K4F3Cl (C2/m)

This crystal was built from Cs4F3Cl (C2/m; itself made from CsF by substitution) by replacing Cs by K.

How was it computed?
PBEsol: plane-wave DFT (Quantum ESPRESSO), gave the structure
HSE06@PBE: hybrid DFT (GPAW), at the PBEsol geometry
SevenNet-l3i5: machine-learned potential, relaxed for itself

Computing times, on virtual CPUs of a shared server
Method | k-points | One run
PBEsol (Quantum ESPRESSO) | 6×6×4 | 4 min on 8 CPUs
HSE06@PBE (GPAW) | 4×4×2 | not given
SevenNet-l3i5 | n/a | under 1 s on 1 CPU
One run is the wall time to compute the 8-atom cell from scratch, at fixed geometry with those k-points, plus any analysis of its bands, orbitals and charges, which differs between methods.

Where are the atoms?
The crystal is monoclinic (C2/m). Its primitive cell in POSCAR format:
K4F3Cl
1.0
6.4732 -1.9501 0.0013
6.4732 1.9501 0.0013
-1.1756 0 6.785
F Cl K
3 1 4
Direct
0.753 0.753 0.2409
0.247 0.247 0.7591
0 0 0
0.5 0.5 0.5
0.6262 0.6262 0.8987
0.3738 0.3738 0.1013
0.1432 0.1432 0.3549
0.8568 0.8568 0.6451

What is known of its stability?
At 0 K, SevenNet-l3i5 finds no imaginary vibration in a supercell of 64 atoms.

What does the calculation predict?
Band gap (eV): PBEsol gives 5.20, HSE06@PBE gives 6.70
Formation energy (eV/atom): PBEsol gives −2.524, SevenNet-l3i5 gives −2.545
Volume per atom (Å³): PBEsol gives 21.41, SevenNet-l3i5 gives 22.93
Bulk modulus (GPa): SevenNet-l3i5 gives 21

In PBEsol the gap is direct; the valence edge is mainly Cl p. Local-orbital LDA in the program CP2K disagrees on the volume per atom, giving 19.80 Å³.